Relaxed structures: Y5Sc3As8

In Y5Sc3As8, a fraction x of the As atoms was replaced by P. Every composition used one cell of 16 atoms with 8 of these sites, and the atoms and the lattice relaxed.

Y5Sc3As8 (R-3m), relaxed in PBEsol (VASP):
{"group": "R-3m", "cell": {"a": 7.973, "c": 19.453}, "sites": [["As", "6c", 0, 0, 0.255], ["As", "18h", 0.0067, 0.5034, 0.2534], ["Sc", "9e", 0, 0.5, 0], ["Y", "3a", 0, 0, 0], ["Y", "3b", 0, 0, 0.5], ["Y", "9d", 0, 0.5, 0.5]]}

Y5Sc3As8 (R-3m), relaxed in optPBE-vdW (VASP):
{"group": "R-3m", "cell": {"a": 8.1, "c": 19.789}, "sites": [["As", "6c", 0, 0, 0.2549], ["As", "18h", 0.0066, 0.5033, 0.2533], ["Sc", "9e", 0, 0.5, 0], ["Y", "3a", 0, 0, 0], ["Y", "3b", 0, 0, 0.5], ["Y", "9d", 0, 0.5, 0.5]]}

Y5Sc3As8 (R-3m), relaxed in HSE06 (VASP):
{"group": "R-3m", "cell": {"a": 8.04, "c": 19.677}, "sites": [["As", "6c", 0, 0, 0.2549], ["As", "18h", 0.0065, 0.5032, 0.2532], ["Sc", "9e", 0, 0.5, 0], ["Y", "3a", 0, 0, 0], ["Y", "3b", 0, 0, 0.5], ["Y", "9d", 0, 0.5, 0.5]]}

Y5Sc3As8 (R-3m), relaxed in N12-SX (VASP):
{"group": "R-3m", "cell": {"a": 8.01, "c": 19.596}, "sites": [["As", "6c", 0, 0, 0.2553], ["As", "18h", 0.0071, 0.5036, 0.2536], ["Sc", "9e", 0, 0.5, 0], ["Y", "3a", 0, 0, 0], ["Y", "3b", 0, 0, 0.5], ["Y", "9d", 0, 0.5, 0.5]]}

Y5Sc3As7P (R3m), relaxed in PBEsol (VASP):
{"group": "R3m", "cell": {"a": 7.947, "c": 19.391}, "sites": [["As", "3a", 0, 0, 0.7448], ["As", "9b", 0.0069, 0.5035, 0.2535], ["As", "9b", 0.17, 0.3401, 0.08], ["P", "3a", 0, 0, 0.2545], ["Sc", "9b", 0.0045, 0.5023, 0.9992], ["Y", "3a", 0, 0, 0], ["Y", "3a", 0, 0, 0.5], ["Y", "9b", 0.1679, 0.3359, 0.8342]]}

Y5Sc3As7P (R3m), relaxed in HSE06 (VASP):
{"group": "R3m", "cell": {"a": 8.014, "c": 19.613}, "sites": [["As", "3a", 0, 0, 0.7449], ["As", "9b", 0.0066, 0.5033, 0.2534], ["As", "9b", 0.17, 0.3399, 0.0801], ["P", "3a", 0, 0, 0.2544], ["Sc", "9b", 0.0039, 0.502, 0.9993], ["Y", "3a", 0, 0, 0], ["Y", "3a", 0, 0, 0.5], ["Y", "9b", 0.1678, 0.3356, 0.8341]]}

Y5Sc3As4P4 (C2/m), relaxed in PBEsol (VASP):
{"group": "C2/m", "cell": {"a": 13.587, "b": 7.859, "c": 7.84, "beta": 125.04}, "sites": [["As", "4i", 0.2447, 0.5, 0.2552], ["As", "4i", 0.25, 0, 0.2606], ["P", "8j", 0.0047, 0.2549, 0.2498], ["Sc", "2b", 0, 0.5, 0], ["Sc", "4f", 0.25, 0.25, 0.5], ["Y", "2a", 0, 0, 0], ["Y", "2c", 0, 0, 0.5], ["Y", "2d", 0, 0.5, 0.5], ["Y", "4e", 0.25, 0.25, 0]]}

Y5Sc3As4P4 (C2/m), relaxed in optPBE-vdW (VASP):
{"group": "C2/m", "cell": {"a": 13.811, "b": 7.978, "c": 7.965, "beta": 125.08}, "sites": [["As", "4i", 0.2447, 0.5, 0.2551], ["As", "4i", 0.25, 0, 0.2605], ["P", "8j", 0.0045, 0.2547, 0.2498], ["Sc", "2b", 0, 0.5, 0], ["Sc", "4f", 0.25, 0.25, 0.5], ["Y", "2a", 0, 0, 0], ["Y", "2c", 0, 0, 0.5], ["Y", "2d", 0, 0.5, 0.5], ["Y", "4e", 0.25, 0.25, 0]]}

Y5Sc3As4P4 (C2/m), relaxed in HSE06 (VASP):
{"group": "C2/m", "cell": {"a": 13.739, "b": 7.928, "c": 7.923, "beta": 125.17}, "sites": [["As", "4i", 0.2449, 0.5, 0.255], ["As", "4i", 0.25, 0, 0.2602], ["P", "8j", 0.0045, 0.2547, 0.2498], ["Sc", "2b", 0, 0.5, 0], ["Sc", "4f", 0.25, 0.25, 0.5], ["Y", "2a", 0, 0, 0], ["Y", "2c", 0, 0, 0.5], ["Y", "2d", 0, 0.5, 0.5], ["Y", "4e", 0.25, 0.25, 0]]}

Y5Sc3As4P4 (C2/m), relaxed in N12-SX (VASP):
{"group": "C2/m", "cell": {"a": 13.67, "b": 7.897, "c": 7.881, "beta": 125.11}, "sites": [["As", "4i", 0.2444, 0.5, 0.2554], ["As", "4i", 0.25, 0, 0.2612], ["P", "8j", 0.005, 0.2552, 0.2498], ["Sc", "2b", 0, 0.5, 0], ["Sc", "4f", 0.25, 0.25, 0.5], ["Y", "2a", 0, 0, 0], ["Y", "2c", 0, 0, 0.5], ["Y", "2d", 0, 0.5, 0.5], ["Y", "4e", 0.25, 0.25, 0]]}

Y5Sc3As2P6 (R-3m), relaxed in PBEsol (VASP):
{"group": "R-3m", "cell": {"a": 7.81, "c": 19.055}, "sites": [["As", "6c", 0, 0, 0.2554], ["P", "18h", 0.0066, 0.5033, 0.2533], ["Sc", "9e", 0, 0.5, 0], ["Y", "3a", 0, 0, 0], ["Y", "3b", 0, 0, 0.5], ["Y", "9d", 0, 0.5, 0.5]]}

Y5Sc3As2P6 (R-3m), relaxed in HSE06 (VASP):
{"group": "R-3m", "cell": {"a": 7.879, "c": 19.28}, "sites": [["As", "6c", 0, 0, 0.2552], ["P", "18h", 0.0063, 0.5032, 0.2532], ["Sc", "9e", 0, 0.5, 0], ["Y", "3a", 0, 0, 0], ["Y", "3b", 0, 0, 0.5], ["Y", "9d", 0, 0.5, 0.5]]}

Y5Sc3P8 (R-3m), relaxed in PBEsol (VASP):
{"group": "R-3m", "cell": {"a": 7.756, "c": 18.926}, "sites": [["P", "6c", 0, 0, 0.2551], ["P", "18h", 0.0069, 0.5034, 0.2535], ["Sc", "9e", 0, 0.5, 0], ["Y", "3a", 0, 0, 0], ["Y", "3b", 0, 0, 0.5], ["Y", "9d", 0, 0.5, 0.5]]}

Y5Sc3P8 (R-3m), relaxed in optPBE-vdW (VASP):
{"group": "R-3m", "cell": {"a": 7.87, "c": 19.224}, "sites": [["P", "6c", 0, 0, 0.255], ["P", "18h", 0.0067, 0.5033, 0.2534], ["Sc", "9e", 0, 0.5, 0], ["Y", "3a", 0, 0, 0], ["Y", "3b", 0, 0, 0.5], ["Y", "9d", 0, 0.5, 0.5]]}

Y5Sc3P8 (R-3m), relaxed in HSE06 (VASP):
{"group": "R-3m", "cell": {"a": 7.826, "c": 19.147}, "sites": [["P", "6c", 0, 0, 0.2549], ["P", "18h", 0.0066, 0.5033, 0.2533], ["Sc", "9e", 0, 0.5, 0], ["Y", "3a", 0, 0, 0], ["Y", "3b", 0, 0, 0.5], ["Y", "9d", 0, 0.5, 0.5]]}

Y5Sc3P8 (R-3m), relaxed in N12-SX (VASP):
{"group": "R-3m", "cell": {"a": 7.788, "c": 19.033}, "sites": [["P", "6c", 0, 0, 0.2554], ["P", "18h", 0.0072, 0.5036, 0.2536], ["Sc", "9e", 0, 0.5, 0], ["Y", "3a", 0, 0, 0], ["Y", "3b", 0, 0, 0.5], ["Y", "9d", 0, 0.5, 0.5]]}
